Tetragonal TeMoO6 from first principles

This crystal was modelled from WMoO6 (P4/mmm; itself made from WO3 by substitution) by replacing W by Te.

PBEsol: plane-wave DFT (VASP), gave the structure
PET-OMAD-S: machine-learned potential, relaxed for itself
r2SCAN: meta-GGA DFT (VASP), at the PBEsol geometry

Computing times, on virtual CPUs of a shared server
Method | k-points | One run
PBEsol (VASP) | 10×10×5 | 2.5 min on 1 CPU
r2SCAN (VASP) | 10×10×5 | 3.3 min on 2 CPUs
PET-OMAD-S | n/a | under 1 s on 1 CPU
One run is the wall time to compute the 8-atom cell from scratch, at fixed geometry with those k-points, plus any analysis of its bands, orbitals and charges, which differs between methods.

A machine-learned potential finds that this structure, once disturbed, distorts and gains at least 85 meV per atom. The density of states is a broadened average over interpolated bands, and can be 20% or more from the value at the Fermi level itself. The orbitals' densities at the program's own Fermi level add up to more than the PBEsol density of states. Two such values in three are over 10% too low, and some by half.

Property | Method and value
Formation energy (eV/atom) | PBEsol gives −1.373
Volume per atom (Å³) | PBEsol gives 13.59, PET-OMAD-S gives 14.29
Bulk modulus (GPa) | PET-OMAD-S gives 161
Density of states at E_F (states/eV per atom) | PBEsol gives 0.12, r2SCAN gives 0.05

It has no band gap in PBEsol, and the states at the Fermi level are mainly O p.

At 0 K, PET-OMAD-S finds it unstable, with imaginary vibration at the zone centre (down to 375i cm⁻¹).

The crystal is tetragonal (P4/mmm). Its primitive cell in POSCAR format:
TeMoO6
1.0
3.7888 0 0
0 3.7888 0
0 0 7.5713
O Mo Te
6 1 1
Direct
0 0.5 0
0 0 0.7486
0.5 0 0
0 0.5 0.5
0 0 0.2514
0.5 0 0.5
0 0 0.5
0 0 0